RuCoNiAl6 (P-3m1)

This crystal was derived from RuCoNiSi6 (P3m1; itself made from CoSi2 by substitution) by replacing Si by Al, then rearranging the Co and Ru atoms into a pattern of space group P-3m1.

Method
PBEsol: plane-wave DFT (VASP), gave the structure
PET-OMat-S: machine-learned potential, relaxed for itself

Computing times, on virtual CPUs of a shared server
Method | k-points | One run
PBEsol (VASP) | 9×9×2 | 2.3 min on 6 CPUs
SCAN (VASP) | 9×9×2 | 17 min on 6 CPUs
PET-OMat-S | n/a | under 1 s on 1 CPU
One run is the wall time to compute the 18-atom cell from scratch, at fixed geometry with those k-points, plus any analysis of its bands, orbitals and charges, which differs between methods.

The density of states is a broadened average over interpolated bands, and can be 20% or more from the value at the Fermi level itself. The properties listed below are for a state with no moment on Co or Ni. The k-mesh alone can make changes of about 3% in the density of states, so its trend here is hardly resolved.

Structure
The crystal is trigonal (P-3m1). Its primitive cell in fractional coordinates:
a, b, c = 4.014, 4.014, 19.786 Å; α, β, γ = 90°, 90°, 120°
Al 0 0 0.3769
Al 0 0 0.8767
Al 0.6667 0.3333 0.459
Al 0.6667 0.3333 0.9594
Al 0.6667 0.3333 0.2152
Al 0.6667 0.3333 0.7011
Al 0.3333 0.6667 0.2989
Al 0.3333 0.6667 0.7848
Al 0.3333 0.6667 0.0406
Al 0.3333 0.6667 0.541
Al 0 0 0.1233
Al 0 0 0.6231
Co 0.6667 0.3333 0.337
Co 0.3333 0.6667 0.663
Ru 0.6667 0.3333 0.8306
Ru 0.3333 0.6667 0.1694
Ni 0 0 0
Ni 0 0 0.5

Properties
Method | Formation energy (eV/atom) | Volume per atom (Å³) | Bulk modulus (GPa) | Density of states within 0.4 eV of E_F (states/eV per atom)
PBEsol | −0.330 | 15.34 | n/a | 0.52
PET-OMat-S | −0.349 | 15.74 | 115 | n/a

It has no band gap in PBEsol.

Stability
At 0 K, PET-OMat-S finds no imaginary vibration in a supercell of 72 atoms.